Relaxed structures: AgI

The amount of Zn in AgI was varied, by putting it in place of one Ag atom in cells of 36, 16 and 8 atoms. In each cell the atoms and the lattice relaxed.

AgI (P63mc), relaxed in SCAN (GPAW):
{"group": "P6_3mc", "cell": {"a": 4.64, "c": 7.58}, "sites": [["Ag", "2b", "1/3", "2/3", 0.0024], ["I", "2b", "1/3", "2/3", 0.3775]]}

AgI (P63mc), relaxed in WC (SIESTA):
{"group": "P6_3mc", "cell": {"a": 4.607, "c": 7.487}, "sites": [["Ag", "2b", "1/3", "2/3", 0.0016], ["I", "2b", "1/3", "2/3", 0.3783]]}

Zn substituting for Ag in AgI (P63mc), 5.56% Zn, spin-polarized, relaxed in PBEsol (VASP):
{"group": "R3m", "cell": {"a": 13.691, "c": 22.413}, "sites": [["Ag", "3a", 0, 0, 0.2231], ["Ag", "3a", 0, 0, 0.556], ["Ag", "9b", 0.2218, 0.4436, 0.7241], ["Ag", "9b", 0.2219, 0.111, 0.3897], ["Ag", "9b", 0.2221, 0.4442, 0.3887], ["Ag", "18c", 0.0008, 0.3335, 0.2233], ["I", "3a", 0, 0, 0.0161], ["I", "3a", 0, 0, 0.3479], ["I", "3a", 0, 0, 0.6808], ["I", "9b", 0.2213, 0.4426, 0.5138], ["I", "9b", 0.2221, 0.111, 0.5144], ["I", "9b", 0.2221, 0.4442, 0.8486], ["I", "18c", 0, 0.3328, 0.0146], ["Zn", "3a", 0, 0, 0.8898]]}

Zn substituting for Ag in AgI (P63mc), 5.56% Zn, spin-polarized, relaxed in WC (SIESTA):
{"group": "R3m", "cell": {"a": 13.838, "c": 22.514}, "sites": [["Ag", "3a", 0, 0, 0.2226], ["Ag", "3a", 0, 0, 0.5557], ["Ag", "9b", 0.2216, 0.4432, 0.7239], ["Ag", "9b", 0.2218, 0.1109, 0.3893], ["Ag", "9b", 0.2221, 0.4442, 0.3884], ["Ag", "18c", 0.0011, 0.3336, 0.223], ["I", "3a", 0, 0, 0.0168], ["I", "3a", 0, 0, 0.348], ["I", "3a", 0, 0, 0.6811], ["I", "9b", 0.2213, 0.4425, 0.5141], ["I", "9b", 0.2219, 0.111, 0.5145], ["I", "9b", 0.222, 0.444, 0.849], ["I", "18c", 0, 0.3328, 0.0149], ["Zn", "3a", 0, 0, 0.8899]]}

Zn substituting for Ag in AgI (P63mc), 12.5% Zn, relaxed in PBEsol (VASP):
16
Lattice="-2.303 3.967 7.4546 2.284 -3.9779 7.4546 9.156 -0.0104 -0.0115" pbc="T T T"
I 6.864 -1.327 2.823
I 2.29 -1.326 2.856
Ag 2.263 1.342 3.734
Ag 6.87 1.318 3.746
I 4.626 -2.706 6.535
I 9.121 -2.679 6.536
I 6.847 1.305 6.548
I 2.263 1.387 6.535
Zn 2.311 -1.314 7.347
Ag 6.866 -1.33 7.482
Ag -0.038 2.626 7.518
Ag 4.575 2.638 7.482
I 2.263 -1.342 10.222
I 6.86 -1.343 10.278
Ag 2.284 1.283 11.189
Ag 6.842 1.302 11.19

Zn substituting for Ag in AgI (P63mc), 25% Zn, relaxed in PBEsol (VASP):
8
Lattice="4.7014 0 0 -2.3507 4.0715 0 0 0 14.0805" pbc="T T T"
I 0 2.714 2.672
Ag 2.351 1.357 3.416
I 2.351 1.357 6.248
Ag 0 2.714 6.998
I 0 2.714 9.835
Ag 2.351 1.357 10.585
I 2.351 1.357 13.421
Zn 0 2.714 13.846

Zn substituting for Ag in AgI (P63mc), 25% Zn, relaxed in PBE (Quantum ESPRESSO):
8
Lattice="4.8004 0 0 -2.4002 4.1572 0 0 0 14.856" pbc="T T T"
I 0 2.771 2.83
Ag 2.4 1.386 3.673
I 2.4 1.386 6.574
Ag 0 2.771 7.406
I 0 2.771 10.314
Ag 2.4 1.386 11.156
I 2.4 1.386 14.071
Zn 0 2.771 14.686

Zn substituting for Ag in AgI (P63mc), 25% Zn, relaxed in SCAN (GPAW):
8
Lattice="4.7785 0 0 -2.3893 4.1383 0 0 0 14.2926" pbc="T T T"
I 0 2.759 2.704
Ag 2.389 1.379 3.461
I 2.389 1.379 6.351
Ag 0 2.759 7.093
I 0 2.759 9.99
Ag 2.389 1.379 10.755
I 2.389 1.379 13.652
Zn 0 2.759 14.024
